Relaxed structures: BaSrTi2O6

Biaxial strain was applied to BaSrTi2O6 in the (001) plane. Positive strain is tensile. The atoms and the rest of the lattice relaxed, so that the only stress is the imposed one.

BaSrTi2O6 (Cm), relaxed in PBE (VASP):
{"group": "Cm", "cell": {"a": 5.68, "b": 5.659, "c": 8.035, "beta": 90.35}, "sites": [["Ba", "2a", 0.0004, 0, 0.999], ["O", "2a", 0.4825, 0, 0.5072], ["O", "2a", 0.4899, 0, 0.0126], ["O", "4b", 0.2334, 0.2522, 0.748], ["O", "4b", 0.2349, 0.2527, 0.2657], ["Sr", "2a", 0.0081, 0, 0.4966], ["Ti", "2a", 0.0112, 0.5, 0.7369], ["Ti", "2a", 0.0135, 0.5, 0.2491]]}

BaSrTi2O6 (Cm), -3% biaxial strain in the (001) plane, relaxed in PBE (VASP):
{"group": "Cm", "cell": {"a": 5.51, "b": 5.489, "c": 8.564, "beta": 90.01}, "sites": [["Ba", "2a", 0.0058, 0, 0.9892], ["O", "2a", 0.0058, 0.5, 0.0296], ["O", "2a", 0.0058, 0.5, 0.5122], ["O", "4b", 0.2558, 0.25, 0.7524], ["O", "4b", 0.2558, 0.25, 0.273], ["Sr", "2a", 0.0058, 0, 0.4822], ["Ti", "2a", 0.0058, 0.5, 0.7219], ["Ti", "2a", 0.0058, 0.5, 0.2431]]}

BaSrTi2O6 (Cm), -1.5% biaxial strain in the (001) plane, relaxed in PBE (VASP):
{"group": "Cm", "cell": {"a": 5.595, "b": 5.574, "c": 8.256, "beta": 90.2}, "sites": [["Ba", "2a", 0.4962, 0.5, 0.9949], ["O", "2a", 0.4917, 0, 0.51], ["O", "2a", 0.4936, 0, 0.0207], ["O", "4b", 0.2405, 0.2499, 0.7503], ["O", "4b", 0.2407, 0.2502, 0.269], ["Sr", "2a", 0.4981, 0.5, 0.4903], ["Ti", "2a", 0.0011, 0.5, 0.2451], ["Ti", "2a", 0.4992, 0, 0.7294]]}

BaSrTi2O6 (Cm), +1.5% biaxial strain in the (001) plane, relaxed in PBE (VASP):
{"group": "Cm", "cell": {"a": 5.765, "b": 5.744, "c": 7.876, "beta": 90.02}, "sites": [["Ba", "2a", 0.4962, 0.5, 0.9972], ["O", "2a", 0.0146, 0.5, 0.9968], ["O", "2a", 0.0257, 0.5, 0.4969], ["O", "4b", 0.2687, 0.2442, 0.7383], ["O", "4b", 0.2688, 0.2442, 0.2556], ["Sr", "2a", 0.4848, 0.5, 0.4973], ["Ti", "2a", 0.4807, 0, 0.7423], ["Ti", "2a", 0.4808, 0, 0.2527]]}

BaSrTi2O6 (Cm), +3% biaxial strain in the (001) plane, relaxed in PBE (VASP):
{"group": "Cm", "cell": {"a": 5.85, "b": 5.829, "c": 7.8, "beta": 90.01}, "sites": [["Ba", "2a", 0.4933, 0.5, 0.9971], ["O", "2a", 0.0183, 0.5, 0.9971], ["O", "2a", 0.0316, 0.5, 0.4971], ["O", "4b", 0.2708, 0.2412, 0.7385], ["O", "4b", 0.2708, 0.2412, 0.2557], ["Sr", "2a", 0.4793, 0.5, 0.4971], ["Ti", "2a", 0.4761, 0, 0.7422], ["Ti", "2a", 0.4761, 0, 0.2522]]}

BaSrTi2O6 (Cm), +3% biaxial strain in the (001) plane, other dimensions held, relaxed in PBE (VASP):
{"group": "Cm", "cell": {"a": 5.85, "b": 5.829, "c": 8.035, "beta": 90.36}, "sites": [["Ba", "2a", 0.0066, 0, 0.9998], ["O", "2a", 0.4731, 0, 0.5069], ["O", "2a", 0.4852, 0, 0.0117], ["O", "4b", 0.2261, 0.2573, 0.7472], ["O", "4b", 0.2285, 0.2578, 0.2648], ["Sr", "2a", 0.0221, 0, 0.4973], ["Ti", "2a", 0.0219, 0.5, 0.7385], ["Ti", "2a", 0.0241, 0.5, 0.2507]]}
